Cubic Y3ScPt4Sb4 from first principles

This crystal was modelled from YPtSb (F-43m) by replacing 25% of the Y by Sc in an ordered pattern.

How was it computed?
We optimised the atoms and lattice with plane-wave PBEsol in VASP, keeping the symmetry. We then ran the hybrid PBEsol0 (VASP) on the result.

Computing times, on virtual CPUs of a shared Intel Xeon server
Method | k-points | One run
PBEsol (VASP) | 4×4×4 | 2.5 min on 1 CPU
PBEsol0 (VASP) | 2×2×2 | 7.7 min on 2 CPUs
One run is the wall time to compute the 12-atom cell from scratch, at fixed geometry with those k-points, plus any analysis of its bands, orbitals and charges, which differs between methods.

Spin-orbit coupling is left out of the properties listed below, though the crystal holds Pt and Sb. The thermal expansion is from quasi-harmonic theory to first order, for the perfect crystal. Against 85 measured crystals, PBEsol's mean coefficient was typically 8% off in insulators and 12% in metals, mostly too low, and one time in ten a quarter off or more. The phonons were computed in supercells, with k-meshes of their own. The learned potential's expansion is only a rough guide: typically 10% off PBEsol's, and at times a third or more.

Where are the atoms?
The crystal is cubic (P-43m). Its primitive cell in extended XYZ format, in Å:
12
Lattice="0 -6.4773 0 -6.4773 0 0 0 0 -6.4773" pbc="T T T"
Sc -3.239 -3.239 -3.239
Y 0 -3.239 0
Y -3.239 0 0
Y 0 0 -3.239
Sb 0 0 0
Sb -3.239 0 -3.239
Sb 0 -3.239 -3.239
Sb -3.239 -3.239 0
Pt -1.666 -1.666 -1.666
Pt -4.811 -1.666 -4.811
Pt -1.666 -4.811 -4.811
Pt -4.811 -4.811 -1.666

What is known of its stability?
At 0 K, PBEsol finds no imaginary vibration at the zone centre. Its PBEsol energy of mixing from YPtSb and ScPtSb in the F-43m structure is +6 meV/atom.

What does the calculation predict?
Property | PBEsol | PBEsol0
Band gap (eV) | 0.50 | 1.61
Formation energy (eV/atom) | −1.218 | n/a
Volume per atom (Å³) | 22.65 | n/a
Mean linear thermal expansion coefficient at 300 K (10⁻⁶/K) | 9.28 | n/a

In PBEsol the gap is direct in this ordered cell; the valence edge is mainly Y d, Pt p and Sc d; the conduction edge is mainly Sb s and Pt s.